Relaxed structures: Cr3W2

In Cr3W2, a fraction x of the Cr atoms was replaced by Nb. Every composition used one cell of 10 atoms with 6 of these sites, and the atoms and the lattice relaxed.

NbCr2W2 (Cm), relaxed in PBEsol:
{"group": "Cm", "cell": {"a": 12.602, "b": 4.326, "c": 5.302, "beta": 97.74}, "sites": [["Cr", "2a", 0.1022, 0, 0.449], ["Cr", "2a", 0.2038, 0.5, 0.1504], ["Cr", "2a", 0.3011, 0, 0.8528], ["Cr", "2a", 0.3944, 0.5, 0.0494], ["Nb", "2a", 0.1029, 0, 0.9559], ["Nb", "2a", 0.401, 0.5, 0.5479], ["W", "2a", 0.0012, 0.5, 0.2484], ["W", "2a", 0.2, 0.5, 0.6507], ["W", "2a", 0.2947, 0, 0.3436], ["W", "2a", 0.4986, 0, 0.752]]}

Nb2CrW2 (C2/m), relaxed in PBEsol:
{"group": "C2/m", "cell": {"a": 13.048, "b": 4.433, "c": 5.438, "beta": 98.13}, "sites": [["Cr", "4i", 0.0932, 0, 0.9501], ["Nb", "4i", 0.1004, 0, 0.4485], ["Nb", "4i", 0.1998, 0.5, 0.1456], ["W", "4i", 0.0043, 0.5, 0.7558], ["W", "4i", 0.1983, 0.5, 0.6509]]}

Nb5CrW4 (Cm), relaxed in PBEsol:
{"group": "Cm", "cell": {"a": 13.157, "b": 4.498, "c": 5.496, "beta": 98.04}, "sites": [["Cr", "2a", 0.0971, 0, 0.9473], ["Nb", "2a", 0.1007, 0, 0.4506], ["Nb", "2a", 0.1973, 0.5, 0.1473], ["Nb", "2a", 0.2963, 0, 0.8505], ["Nb", "2a", 0.3992, 0.5, 0.5505], ["Nb", "2a", 0.4056, 0.5, 0.0483], ["W", "2a", 0.0053, 0.5, 0.7547], ["W", "2a", 0.1983, 0.5, 0.6508], ["W", "2a", 0.3013, 0, 0.3502], ["W", "2a", 0.4989, 0, 0.2499]]}

Nb3W2 (C2/m), relaxed in PBEsol:
{"group": "C2/m", "cell": {"a": 13.285, "b": 4.54, "c": 5.57, "beta": 98.25}, "sites": [["Nb", "4i", 0.0981, 0, 0.9488], ["Nb", "4i", 0.1009, 0, 0.4504], ["Nb", "4i", 0.2006, 0.5, 0.152], ["W", "4i", 0.0021, 0.5, 0.749], ["W", "4i", 0.1987, 0.5, 0.6492]]}
